Computed properties of La3Pd2CuIn3 (P-62m)

The starting structure is a calculated one from the Open Quantum Materials Database.

Structure relaxed by r2SCAN in our DFT code. Also run on that structure: the hybrid HSE06 (our DFT code). Relaxed separately: PBEsol (our DFT code) and the machine-learned potential PET-OMAD-S.

Computing times, on virtual CPUs of a shared AMD EPYC server
Method | k-points | One run
r2SCAN (our DFT code) | 5×5×8 | 98 s on 1 CPU
r2SCAN (VASP) | 5×5×8 | not given
PBEsol (our DFT code) | 5×5×8 | 56 s on 1 CPU
r2SCAN+SOC (our DFT code) | 5×5×8 | 2.1 min on 2 CPUs
HSE06 (our DFT code) | 5×5×8 | 2.1 min on 8 CPUs
PET-OMAD-S | n/a | under 1 s on 1 CPU
One run is the wall time to compute the 9-atom cell from scratch, at fixed geometry with those k-points, plus any analysis of its bands, orbitals and charges, which differs between methods.

HSE06 tends to make a metal's bands too wide and its moments too large, so a GGA is often nearer to measurement. The density of states is a broadened average over interpolated bands, and can be 20% or more from the value at the Fermi level itself.

{"space_group": "P-62m (No. 189)", "abc_angstrom": [7.724, 7.724, 4.166], "angles": [90, 90, 120], "sites": [["Cu", "1a", 0, 0, 0], ["Pd", "2d", 0.3333, 0.6667, 0.5], ["In", "3g", 0, 0.7616, 0.5], ["La", "3f", 0, 0.4166, 0]]}

At 0 K, PBEsol finds no imaginary vibration at the zone centre.

Property | Method and value
Formation energy (eV/atom) | r2SCAN gives −0.770, PBEsol gives −0.695, PET-OMAD-S gives −0.715
Volume per atom (Å³) | r2SCAN gives 23.92, PBEsol gives 23.01, PET-OMAD-S gives 22.95
Bulk modulus (GPa) | PBEsol gives 80, PET-OMAD-S gives 79
Density of states at E_F (states/eV per atom) | r2SCAN gives 0.63, HSE06 gives 0.53, PBEsol gives 0.68
Shear modulus (GPa) | PBEsol gives 29, PET-OMAD-S gives 32
Debye temperature from elasticity (K) | PBEsol gives 219, PET-OMAD-S gives 230
Highest phonon at Γ (cm⁻¹) | PBEsol gives 170, PET-OMAD-S gives 161

It has no band gap in r2SCAN. It has none in HSE06 either.